Relaxed structures: TlGeVCl6

One point defect at a time was put into TlGeVCl6: Cl vacancy; H interstitial; Li interstitial. The perfect cell has 27 atoms. Its lattice was held, and the atoms relaxed.

TlGeVCl6 (P312), spin-polarized, relaxed in r2SCAN:
{"group": "P312", "cell": {"a": 6.527, "c": 6.99}, "sites": [["Cl", "6l", 0.3772, 0.027, 0.6994], ["Ge", "1d", "1/3", "2/3", 0.5], ["Tl", "1a", 0, 0, 0], ["V", "1f", "2/3", "1/3", 0.5]]}

A neutral Cl vacancy in TlGeVCl6 (P312), 27-atom cell, spin-polarized, relaxed in r2SCAN:
26
Lattice="6.5269 0 6.9902 -3.2635 5.6525 6.9902 -3.2635 -5.6525 6.9902" pbc="T T T"
Cl -0.778 -1.975 4.703
Cl -1.324 2.086 5.111
Tl -3.223 5.603 7.037
Tl -0.134 0.096 7.131
Cl -1.937 3.357 8.847
Cl -2.614 0.02 8.867
Cl -1.944 -3.594 9.089
Cl 1.186 -2.007 9.066
Cl 4.059 0.191 9.2
Cl 1.215 2.214 9.257
V 0.08 -3.674 10.273
V -3.246 1.875 10.293
Ge 3.408 -1.801 10.515
Ge -3.367 -1.829 10.609
Ge -0.131 3.658 10.581
V 3.212 1.925 10.73
Cl -1.204 1.7 11.641
Cl 1.922 -4.032 11.661
Cl -4.273 0.225 11.791
Cl -0.932 -2.438 11.975
Cl 2.399 0.098 12.023
Cl 2.075 3.461 12.159
Tl 0.017 -0.026 14.081
Cl -2.52 0.204 15.86
Cl 1.34 2.244 15.912
Cl 1.051 -2.077 16.298

A neutral Cl vacancy in TlGeVCl6 (P312), 27-atom cell, spin-polarized, relaxed in PBEsol:
26
Lattice="6.5179 0 6.78 -3.2589 5.6447 6.78 -3.2589 -5.6447 6.78" pbc="T T T"
Cl -0.859 -2.034 4.654
Cl -1.327 1.949 4.831
Tl -3.229 5.618 6.816
Tl -0.131 0.072 6.951
Cl -1.94 -3.534 8.746
Cl 1.255 -2.13 8.653
Cl -2.525 0.058 8.712
Cl -1.999 3.384 8.683
Cl 4.009 0.177 8.81
Cl 1.211 2.198 8.938
V 0.063 -3.598 9.955
V -3.223 1.869 10.091
Ge 3.362 -1.85 10.192
Ge -3.319 -1.889 10.254
V 3.219 1.887 10.297
Ge -0.059 3.718 10.299
Cl 1.897 -3.81 11.392
Cl -1.228 1.777 11.423
Cl -4.182 0.213 11.501
Cl -1.025 -2.318 11.578
Cl 2.345 0.121 11.583
Cl 2.174 3.464 11.724
Tl -0.037 -0.008 13.685
Cl -2.535 0.152 15.484
Cl 1.384 2.151 15.49
Cl 1.043 -2.144 15.704

A neutral H interstitial in TlGeVCl6 (P312), 27-atom cell, spin-polarized, relaxed in r2SCAN:
28
Lattice="6.5269 0 6.9902 -3.2635 5.6525 6.9902 -3.2635 -5.6525 6.9902" pbc="T T T"
Cl -1.101 -2.028 4.889
Cl -1.224 2.343 4.986
Cl 2.61 -0.099 5.07
Tl -3.116 -5.521 7.048
Tl -0.12 0.027 7.048
Cl 1.682 2.163 8.621
Cl -2.65 0.347 8.706
Cl -2.203 3.679 9.098
Cl 4.36 0.19 9.22
Cl -2.016 -3.84 9.494
Cl 0.773 -1.946 9.453
V -3.335 2.028 10.317
V 3.455 2.057 10.391
Ge 0.138 3.874 10.437
Ge -3.23 -1.705 10.459
Ge 3.264 -1.663 10.579
V 0.063 -3.833 10.718
Cl -4.507 0.323 11.484
Cl 2.348 3.835 11.611
Cl -1.445 1.764 11.674
Cl 2.09 -3.647 11.929
Cl 2.422 0.454 11.856
Cl -0.976 -2.359 12.637
H -1.105 -2.964 13.881
Tl 0.204 0.341 14.054
Cl 1.478 -2.086 15.931
Cl 1.258 2.43 15.914
Cl -2.381 0.183 16.088

A neutral H interstitial in TlGeVCl6 (P312), 27-atom cell, spin-polarized, relaxed in PBEsol:
28
Lattice="6.5179 0 6.78 -3.2589 5.6447 6.78 -3.2589 -5.6447 6.78" pbc="T T T"
Cl -1.11 -2.033 4.755
Cl -1.3 2.227 4.849
Cl 2.589 -0.046 4.872
Tl -3.155 -5.533 6.802
Tl -0.115 -0.006 6.775
Cl 1.69 2.165 8.325
Cl -2.514 0.307 8.634
Cl -2.2 3.661 8.778
Cl 4.321 0.221 8.874
Cl -1.989 -3.752 9.135
Cl 0.82 -1.957 9.102
V -3.302 2.042 10.085
V 3.436 2.041 10.068
Ge 0.042 3.859 10.073
Ge -3.228 -1.713 10.205
Ge 3.227 -1.705 10.207
V 0.055 -3.809 10.348
Cl 2.316 3.744 11.264
Cl -4.295 0.325 11.378
Cl 2.374 0.422 11.441
Cl -1.343 2.017 11.432
Cl 2.076 -3.645 11.535
Cl -0.952 -2.381 12.194
H -1.118 -2.977 13.53
Tl 0.111 0.337 13.606
Cl 1.419 -2.04 15.487
Cl -2.418 0.273 15.527
Cl 1.303 2.313 15.477

A neutral Li interstitial in TlGeVCl6 (P312), 27-atom cell, spin-polarized, relaxed in r2SCAN:
{"group": "R3", "cell": {"a": 11.305, "c": 20.971}, "sites": [["Cl", "9b", 0.0839, 0.556, 0.4428], ["Cl", "9b", 0.0936, 0.5576, 0.7806], ["Cl", "9b", 0.1029, 0.8752, 0.4461], ["Cl", "9b", 0.1945, 0.7762, 0.9142], ["Cl", "9b", 0.2027, 0.7748, 0.5764], ["Cl", "9b", 0.2085, 0.7687, 0.2444], ["Ge", "9b", 0.0084, 0.3333, 0.8453], ["Li", "3a", 0, 0, 0.5123], ["Tl", "3a", 0, 0, 0.0119], ["Tl", "3a", 0, 0, 0.3359], ["Tl", "3a", 0, 0, 0.6882], ["V", "9b", 0, 0.6706, 0.5119]]}

A neutral Li interstitial in TlGeVCl6 (P312), 27-atom cell, spin-polarized, relaxed in PBEsol:
{"group": "R3", "cell": {"a": 11.289, "c": 20.34}, "sites": [["Cl", "9b", 0.0819, 0.5578, 0.4422], ["Cl", "9b", 0.09, 0.5566, 0.7793], ["Cl", "9b", 0.1036, 0.875, 0.4458], ["Cl", "9b", 0.1907, 0.7744, 0.9148], ["Cl", "9b", 0.2004, 0.7756, 0.5776], ["Cl", "9b", 0.2082, 0.7692, 0.2447], ["Ge", "9b", 0.0064, 0.3333, 0.8454], ["Li", "3a", 0, 0, 0.5121], ["Tl", "3a", 0, 0, 0.0122], ["Tl", "3a", 0, 0, 0.3336], ["Tl", "3a", 0, 0, 0.6906], ["V", "9b", 0.0001, 0.6712, 0.5119]]}
